Relaxed structures: Zn6S2Se3Te

In Zn6S2Se3Te, one Se atom in 6 (site 3 of 3) was replaced by P or Cl. All runs used one cell of 24 atoms, in which the atoms and the lattice relaxed.

Zn6S2Se3Te (Pm), relaxed in LDA (CP2K):
{"group": "Pm", "cell": {"a": 6.821, "b": 3.942, "c": 9.639, "beta": 90.11}, "sites": [["S", "1b", 0.5051, 0.5, 0.4989], ["S", "1b", 0.8273, 0.5, 0.1663], ["Se", "1a", 0.339, 0, 0.1773], ["Se", "1a", 0.6651, 0, 0.8342], ["Se", "1a", 0.9965, 0, 0.4875], ["Te", "1b", 0.1682, 0.5, 0.8362], ["Zn", "1a", 0.3462, 0, 0.4277], ["Zn", "1a", 0.6752, 0, 0.0872], ["Zn", "1a", 0.9842, 0, 0.7359], ["Zn", "1b", 0.1569, 0.5, 0.1038], ["Zn", "1b", 0.5152, 0.5, 0.7381], ["Zn", "1b", 0.8212, 0.5, 0.4067]]}

P substituting for Se (site 3 of 3) in Zn6S2Se3Te (Pm), 1 in 6, relaxed in r2SCAN (VASP):
24
Lattice="6.9281 3.9169 0.0256 -6.9281 3.9169 -0.0256 0.0255 3.9169 9.8307" pbc="T T T"
Te -1.166 1.969 1.562
Se -4.61 3.917 1.593
Se 2.322 3.917 1.608
Te -1.166 5.865 1.562
Zn -3.564 5.882 2.588
Zn 3.364 5.869 2.614
Zn 0.141 7.834 2.647
Zn 0.168 3.917 2.656
S -3.49 5.872 4.907
S 3.438 5.878 4.933
Se 0.013 3.917 5.039
Se 0.026 7.834 5.043
Zn -2.399 7.834 5.655
Zn -2.407 3.917 5.789
Zn -5.658 5.889 5.837
Zn 1.27 5.861 5.862
Se -2.317 7.834 8.096
P 4.587 7.834 8.107
S 1.198 5.885 8.2
S 1.198 9.783 8.2
Zn -1.112 5.755 8.724
Zn -1.112 9.913 8.724
Zn -4.657 7.834 8.905
Zn 2.41 7.834 8.894

P substituting for Se (site 3 of 3) in Zn6S2Se3Te (Pm), 1 in 6, relaxed in PBEsol (VASP):
24
Lattice="6.892 3.8917 0.0261 -6.892 3.8917 -0.0261 0.0262 3.8917 9.7776" pbc="T T T"
Te -1.165 1.958 1.547
Te -1.165 5.826 1.547
Se -4.589 3.892 1.582
Se 2.308 3.892 1.592
Zn 0.164 3.892 2.645
Zn -3.548 5.846 2.578
Zn 3.344 5.83 2.604
Zn 0.134 7.783 2.634
S -3.474 5.834 4.882
S 3.418 5.842 4.908
Se 0.004 3.892 5.018
Se 0.018 7.783 5.021
Zn -2.393 7.783 5.626
Zn -2.4 3.892 5.751
Zn 1.261 5.824 5.829
Zn -5.631 5.852 5.803
Se -2.298 7.783 8.057
P 4.571 7.783 8.063
S 1.2 5.85 8.157
S 1.2 9.717 8.157
Zn -1.091 5.721 8.675
Zn -1.091 9.846 8.675
Zn 2.404 7.783 8.848
Zn -4.627 7.783 8.858

P substituting for Se (site 3 of 3) in Zn6S2Se3Te (Pm), 1 in 6, relaxed in LDA (CP2K):
24
Lattice="6.8313 3.8618 0.0247 -6.8313 3.8618 -0.0247 0.0244 3.8618 9.6892" pbc="T T T"
Te -1.153 1.942 1.535
Te -1.153 5.782 1.535
Se -4.547 3.862 1.569
Se 2.29 3.862 1.575
Zn 0.165 3.862 2.62
Zn -3.518 5.801 2.554
Zn 3.313 5.784 2.579
Zn 0.135 7.724 2.612
S -3.445 5.788 4.84
S 3.387 5.797 4.864
Se 0.004 3.862 4.974
Se 0.019 7.724 4.979
Zn -2.372 7.724 5.571
Zn -2.379 3.862 5.689
Zn -5.582 5.807 5.753
Zn 1.25 5.778 5.778
Se -2.282 7.724 7.981
P 4.528 7.724 7.985
S 1.188 5.804 8.085
S 1.188 9.643 8.085
Zn -1.084 5.681 8.598
Zn -1.084 9.766 8.598
Zn -4.59 7.724 8.782
Zn 2.375 7.724 8.769

Cl substituting for Se (site 3 of 3) in Zn6S2Se3Te (Pm), 1 in 6, relaxed in r2SCAN (VASP):
24
Lattice="6.9891 4.0249 -0.0074 -6.9891 4.0249 0.0074 -0.0215 4.0249 9.768" pbc="T T T"
Te -1.186 2.006 1.608
Se -4.652 4.025 1.647
Se 2.339 4.025 1.641
Te -1.186 6.044 1.608
Zn 0.104 4.025 2.579
Zn -3.604 6.034 2.574
Zn 3.385 6.041 2.566
Zn 0.109 8.05 2.569
S -3.548 6.035 4.925
S 3.441 6.04 4.917
Se 0.007 4.025 5.028
Se 0.002 8.05 4.999
Zn -2.423 4.025 5.451
Zn -2.43 8.05 5.575
Zn -5.767 6.024 5.782
Zn 1.222 6.051 5.775
Se -2.393 8.05 8.037
Cl 4.607 8.05 8.006
S 1.203 6.032 8.138
S 1.203 10.068 8.138
Zn -1.055 6.123 8.773
Zn -1.055 9.977 8.773
Zn -4.73 8.05 8.941
Zn 2.153 8.05 8.945

Cl substituting for Se (site 3 of 3) in Zn6S2Se3Te (Pm), 1 in 6, relaxed in PBEsol (VASP):
24
Lattice="6.9532 3.9979 -0.0056 -6.9532 3.9979 0.0056 -0.0189 3.9979 9.7119" pbc="T T T"
Te -1.19 1.988 1.596
Se -4.631 3.998 1.634
Se 2.322 3.998 1.63
Te -1.19 6.007 1.596
Zn 0.092 3.998 2.558
Zn -3.592 5.993 2.563
Zn 3.361 6.001 2.558
Zn 0.107 7.996 2.558
S -3.526 5.996 4.898
S 3.427 5.998 4.893
Se 0.009 3.998 4.995
Se 0.006 7.996 4.975
Zn -2.406 3.998 5.435
Zn -2.41 7.996 5.534
Zn -5.73 5.987 5.744
Zn 1.224 6.006 5.738
Se -2.382 7.996 7.985
Cl 4.591 7.996 7.973
S 1.203 5.99 8.088
S 1.203 10.002 8.088
Zn -1.039 6.09 8.723
Zn -1.039 9.901 8.723
Zn -4.706 7.996 8.888
Zn 2.145 7.996 8.892

Cl substituting for Se (site 3 of 3) in Zn6S2Se3Te (Pm), 1 in 6, relaxed in LDA (CP2K):
24
Lattice="6.889 3.9618 -0.0065 -6.889 3.9618 0.0065 -0.02 3.9618 9.621" pbc="T T T"
Te -1.18 1.971 1.576
Se -4.589 3.962 1.619
Se 2.299 3.962 1.615
Te -1.18 5.953 1.576
Zn 0.09 3.962 2.535
Zn -3.562 5.939 2.54
Zn 3.327 5.947 2.533
Zn 0.105 7.924 2.535
S 3.396 5.944 4.847
S -3.493 5.941 4.854
Se 0.006 7.924 4.931
Se 0.007 3.962 4.952
Zn -2.385 3.962 5.402
Zn -2.389 7.924 5.484
Zn -5.676 5.934 5.693
Zn 1.213 5.951 5.687
Se -2.358 7.924 7.91
Cl 4.545 7.924 7.899
S 1.192 5.937 8.014
S 1.192 9.91 8.014
Zn -1.036 6.02 8.63
Zn -1.036 9.827 8.63
Zn -4.662 7.924 8.804
Zn 2.135 7.924 8.807
